Relaxed structures: CdS

Biaxial strain was applied to CdS in the (111) plane. Positive strain is tensile. The atoms and the rest of the lattice relaxed, so that the only stress is the imposed one.

CdS (F-43m), relaxed in revPBE+D3(BJ) (GPAW):
{"group": "F-43m", "cell": {"a": 5.824}, "sites": [["Cd", "4a", 0, 0, 0], ["S", "4d", 0.25, 0.25, 0.75]]}

CdS (F-43m), -1% biaxial strain in the (111) plane, relaxed in PBEsol (Quantum ESPRESSO):
{"group": "R3m", "cell": {"a": 4.084, "c": 10.197}, "sites": [["Cd", "3a", 0, 0, 0.0014], ["S", "3a", 0, 0, 0.2486]]}

CdS (F-43m), -1% biaxial strain in the (111) plane, relaxed in revPBE+D3(BJ) (GPAW):
{"group": "R3m", "cell": {"a": 4.077, "c": 10.189}, "sites": [["Cd", "3a", 0, 0, 0.0016], ["S", "3a", 0, 0, 0.2483]]}

CdS (F-43m), -1% biaxial strain in the (111) plane, relaxed in LDA (CP2K):
{"group": "R3m", "cell": {"a": 4.061, "c": 10.141}, "sites": [["Cd", "3a", 0, 0, 0.0014], ["S", "3a", 0, 0, 0.2486]]}

CdS (F-43m), +1% biaxial strain in the (111) plane, relaxed in PBEsol (Quantum ESPRESSO):
{"group": "R3m", "cell": {"a": 4.167, "c": 10.013}, "sites": [["Cd", "3a", 0, 0, 0.0014], ["S", "3a", 0, 0, 0.7486]]}

CdS (F-43m), +1% biaxial strain in the (111) plane, relaxed in revPBE+D3(BJ) (GPAW):
{"group": "R3m", "cell": {"a": 4.159, "c": 9.986}, "sites": [["Cd", "3a", 0, 0, 0.0017], ["S", "3a", 0, 0, 0.7483]]}

CdS (F-43m), +1% biaxial strain in the (111) plane, relaxed in LDA (CP2K):
{"group": "R3m", "cell": {"a": 4.143, "c": 9.956}, "sites": [["Cd", "3a", 0, 0, 0.0014], ["S", "3a", 0, 0, 0.7486]]}

CdS (F-43m), +2% biaxial strain in the (111) plane, relaxed in PBEsol (Quantum ESPRESSO):
{"group": "R3m", "cell": {"a": 4.208, "c": 9.922}, "sites": [["Cd", "3a", 0, 0, 0.0028], ["S", "3a", 0, 0, 0.7472]]}

CdS (F-43m), +2% biaxial strain in the (111) plane, relaxed in revPBE+D3(BJ) (GPAW):
{"group": "R3m", "cell": {"a": 4.2, "c": 9.885}, "sites": [["Cd", "3a", 0, 0, 0.0033], ["S", "3a", 0, 0, 0.7467]]}

CdS (F-43m), +2% biaxial strain in the (111) plane, relaxed in LDA (CP2K):
{"group": "R3m", "cell": {"a": 4.184, "c": 9.866}, "sites": [["Cd", "3a", 0, 0, 0.0028], ["S", "3a", 0, 0, 0.7472]]}

CdS (F-43m), +2% biaxial strain in the (111) plane, other dimensions held, relaxed in PBEsol (Quantum ESPRESSO):
{"group": "R3m", "cell": {"a": 4.208, "c": 10.106}, "sites": [["Cd", "3a", 0, 0, 0.0013], ["S", "3a", 0, 0, 0.7487]]}

CdS (F-43m), +2% biaxial strain in the (111) plane, other dimensions held, relaxed in revPBE+D3(BJ) (GPAW):
{"group": "R3m", "cell": {"a": 4.2, "c": 10.087}, "sites": [["Cd", "3a", 0, 0, 0.0015], ["S", "3a", 0, 0, 0.7485]]}

CdS (F-43m), +2% biaxial strain in the (111) plane, other dimensions held, relaxed in LDA (CP2K):
{"group": "R3m", "cell": {"a": 4.184, "c": 10.049}, "sites": [["Cd", "3a", 0, 0, 0.0013], ["S", "3a", 0, 0, 0.7487]]}
